Relaxed structures: Co

The amount of Pt in Co was varied, by putting it in place of one Co atom in cells of 36, 24 and 16 atoms. In each cell the atoms and the lattice relaxed.

Pt substituting for Co in Co (P63/mmc), 2.78% Pt, spin-polarized, relaxed in PBEsol (VASP):
{"group": "P-6m2", "cell": {"a": 7.406, "c": 7.959}, "sites": [["Co", "1b", 0, 0, 0.5], ["Co", "1c", "1/3", "2/3", 0], ["Co", "1d", "1/3", "2/3", 0.5], ["Co", "1e", "2/3", "1/3", 0], ["Co", "1f", "2/3", "1/3", 0.5], ["Co", "6l", 0.0007, 0.3392, 0], ["Co", "6m", 0.3347, 0.0008, 0.5], ["Co", "6n", 0.1116, 0.5558, 0.2509], ["Co", "6n", 0.1135, 0.2271, 0.2553], ["Co", "6n", 0.4454, 0.2227, 0.2499], ["Pt", "1a", 0, 0, 0]]}

Pt substituting for Co in Co (P63/mmc), 4.17% Pt, spin-polarized, relaxed in PBEsol (VASP):
{"group": "R32", "cell": {"a": 8.564, "c": 11.966}, "sites": [["Co", "6c", 0, 0, 0.3341], ["Co", "9d", 0, 0.501, 0], ["Co", "9e", 0, 0.1659, 0.5], ["Co", "9e", 0, 0.6672, 0.5], ["Co", "18f", 0.0004, 0.1701, 0.17], ["Co", "18f", 0.0061, 0.5026, 0.333], ["Pt", "3a", 0, 0, 0]]}

Pt substituting for Co in Co (P63/mmc), 6.25% Pt, spin-polarized, relaxed in PBEsol (VASP):
{"group": "Fmm2", "cell": {"a": 8.001, "b": 9.937, "c": 8.596}, "sites": [["Co", "4a", 0, 0, 0.4581], ["Co", "8b", 0.25, 0.25, 0.2921], ["Co", "8c", 0, 0.1265, 0.7044], ["Co", "8c", 0, 0.1282, 0.2123], ["Co", "8c", 0, 0.2466, 0.4583], ["Co", "8d", 0.2446, 0, 0.2884], ["Co", "16e", 0.2457, 0.1274, 0.5431], ["Pt", "4a", 0, 0, 0.9583]]}
